Relaxed structures: TiSi

The amount of Hf in TiSi was varied, by putting it in place of one Ti atom in cells of 32, 16 and 8 atoms. In each cell the atoms and the lattice relaxed.

Hf substituting for Ti in TiSi (Pnma), 6.25% Hf, relaxed in PBEsol (VASP):
32
Lattice="-6.4937 0 -4.993 6.4798 0 -4.9748 -0.0069 -7.2552 -4.9839" pbc="T T T"
Si 0.263 -6.348 -11.725
Si -2.991 -6.348 -10.728
Si 3.493 -6.348 -10.633
Ti -1.163 -4.534 -10.608
Ti -5.36 -6.348 -9.327
Ti 1.135 -6.348 -9.319
Si -3.578 -4.507 -9.271
Ti 1.125 -2.718 -9.33
Si 2.944 -4.521 -9.224
Si -0.254 -4.512 -8.204
Si 6.185 -4.536 -8.195
Si -0.302 -0.905 -8.204
Hf -2.121 -6.348 -8.114
Ti 4.372 -6.348 -8.113
Ti -2.107 -2.735 -8.131
Ti 4.379 -2.707 -8.122
Ti -4.399 -4.538 -6.837
Ti 2.095 -4.514 -6.833
Si -6.211 -2.732 -6.751
Ti -4.392 -0.927 -6.842
Ti 2.088 -0.903 -6.828
Si 0.311 -6.348 -6.736
Si 0.275 -2.71 -6.742
Si -2.958 -2.733 -5.73
Si 3.529 -2.708 -5.721
Ti -1.143 -4.539 -5.626
Ti -1.157 -0.907 -5.624
Ti 5.343 -0.902 -5.617
Ti 1.132 -2.723 -4.346
Si -3.571 -0.934 -4.287
Si 2.951 -0.92 -4.24
Si -0.247 -0.93 -3.22

Hf substituting for Ti in TiSi (Pnma), 12.5% Hf, relaxed in PBEsol (VASP):
16
Lattice="0.0138 3.6393 5.0003 0.0138 -3.6393 5.0003 6.5116 0 0.0181" pbc="T T T"
Si 6.269 -0.936 1.79
Hf 4.405 0.91 1.868
Ti 2.118 -0.913 3.149
Si 0.319 0.91 3.238
Si 3.547 -2.729 4.252
Si 3.538 0.91 4.316
Ti 5.378 -0.905 4.378
Ti 5.378 2.725 4.378
Ti 1.16 -2.729 5.65
Ti 1.158 0.91 5.641
Si 2.946 -0.894 5.722
Si 2.946 2.713 5.722
Si 6.283 -0.884 6.79
Ti 4.422 0.91 6.857
Ti 2.132 -0.907 8.15
Si 0.315 0.91 8.249

Hf substituting for Ti in TiSi (Pnma), 25% Hf, relaxed in PBEsol (VASP):
8
Lattice="0 3.6537 0 0.0237 0 5.0345 6.5658 0 0.031" pbc="T T T"
Ti 1.156 0.913 0.65
Si 2.927 2.74 0.717
Si 6.363 2.74 1.816
Hf 4.45 0.913 1.882
Ti 2.14 2.74 3.172
Si 0.33 0.913 3.274
Si 3.562 0.913 4.328
Ti 5.43 2.74 4.421
